Relaxed structures: InTaO4

In InTaO4, every In atom was replaced by Al, Y or La. Each began in the structure of InTaO4, and the atoms and the lattice relaxed within its symmetry.

YTaO4 (P-4m2), held on the lattice of InTaO4, relaxed in PBEsol (VASP):
{"group": "P-4m2", "cell": {"a": 3.51, "c": 5.432}, "sites": [["O", "2g", 0, 0.5, 0.1767], ["O", "2g", 0, 0.5, 0.7328], ["Ta", "1a", 0, 0, 0], ["Y", "1c", 0.5, 0.5, 0.5]]}
